Relaxed structures: TiSiO4

Hydrostatic pressure was applied to TiSiO4. The atoms and the lattice relaxed at each pressure.

TiSiO4 (I41md), unstable to distortion according to a learned potential, relaxed in r2SCAN (GPAW):
{"group": "I4_1md", "cell": {"a": 6.197, "c": 5.72}, "sites": [["O", "8b", 0, 0.3055, 0.2697], ["O", "8b", 0, 0.3083, 0.7274], ["Si", "4a", 0, 0, 0.254], ["Ti", "4a", 0, 0, 0.7519]]}

TiSiO4 (I41md), at 1.5 GPa, relaxed in PBE (VASP):
{"group": "I4_1md", "cell": {"a": 6.228, "c": 5.747}, "sites": [["O", "8b", 0, 0.3059, 0.2696], ["O", "8b", 0, 0.3083, 0.7273], ["Si", "4a", 0, 0, 0.2543], ["Ti", "4a", 0, 0, 0.752]]}

TiSiO4 (I41md), at 3 GPa, relaxed in PBE (VASP):
{"group": "I4_1md", "cell": {"a": 6.211, "c": 5.741}, "sites": [["O", "8b", 0, 0.3056, 0.2696], ["O", "8b", 0, 0.3081, 0.7273], ["Si", "4a", 0, 0, 0.2542], ["Ti", "4a", 0, 0, 0.7521]]}

TiSiO4 (I41md), at 4.5 GPa, relaxed in PBE (VASP):
{"group": "I4_1md", "cell": {"a": 6.196, "c": 5.735}, "sites": [["O", "8b", 0, 0.3052, 0.2696], ["O", "8b", 0, 0.308, 0.7272], ["Si", "4a", 0, 0, 0.2541], ["Ti", "4a", 0, 0, 0.7522]]}

TiSiO4 (I41md), at 6 GPa, relaxed in PBE (VASP):
{"group": "I4_1md", "cell": {"a": 6.18, "c": 5.729}, "sites": [["O", "8b", 0, 0.3049, 0.2696], ["O", "8b", 0, 0.3078, 0.7272], ["Si", "4a", 0, 0, 0.2541], ["Ti", "4a", 0, 0, 0.7524]]}

TiSiO4 (I41md), at 6 GPa, relaxed in r2SCAN (GPAW):
{"group": "I4_1md", "cell": {"a": 6.14, "c": 5.697}, "sites": [["O", "8b", 0, 0.3043, 0.2697], ["O", "8b", 0, 0.3077, 0.7273], ["Si", "4a", 0, 0, 0.2537], ["Ti", "4a", 0, 0, 0.7523]]}
